Relaxed structures: SrCu2O2

In SrCu2O2, every Sr atom was replaced by Ca or Ba. Each began in the structure of SrCu2O2, and the atoms and the lattice relaxed within its symmetry.

BaCu2O2 (I41/amd), held on the lattice of SrCu2O2, relaxed in r2SCAN (VASP):
{"group": "I4_1/amd", "origin": 2, "cell": {"a": 5.456, "c": 9.843}, "sites": [["Ba", "4b", 0, 0.25, 0.375], ["Cu", "8c", 0, 0, 0], ["O", "8e", 0, 0.25, 0.1203]]}

BaCu2O2 (I41/amd), held on the lattice of SrCu2O2, relaxed in PBEsol (VASP):
{"group": "I4_1/amd", "origin": 2, "cell": {"a": 5.419, "c": 9.779}, "sites": [["Ba", "4b", 0, 0.25, 0.375], ["Cu", "8c", 0, 0, 0], ["O", "8e", 0, 0.25, 0.1213]]}
